Relaxed structures: Ni5Si

In Ni5Si, a fraction x of the Si atoms was replaced by Ge. Every composition used one cell of 12 atoms with 2 of these sites, and the atoms and the lattice relaxed.

Ni5Si (C2/m), spin-polarized, relaxed in PBEsol (VASP):
{"group": "C2/m", "cell": {"a": 7.647, "b": 3.495, "c": 4.88, "beta": 107.59}, "sites": [["Ni", "2a", 0, 0, 0], ["Ni", "4i", 0.1637, 0.5, 0.8305], ["Ni", "4i", 0.1676, 0.5, 0.3334], ["Si", "2c", 0, 0, 0.5]]}

Ni5Ge (C2/m), spin-polarized, relaxed in PBEsol (VASP):
{"group": "C2/m", "cell": {"a": 7.691, "b": 3.55, "c": 4.938, "beta": 106.98}, "sites": [["Ge", "2c", 0, 0, 0.5], ["Ni", "2a", 0, 0, 0], ["Ni", "4i", 0.1668, 0.5, 0.3308], ["Ni", "4i", 0.1669, 0.5, 0.8373]]}
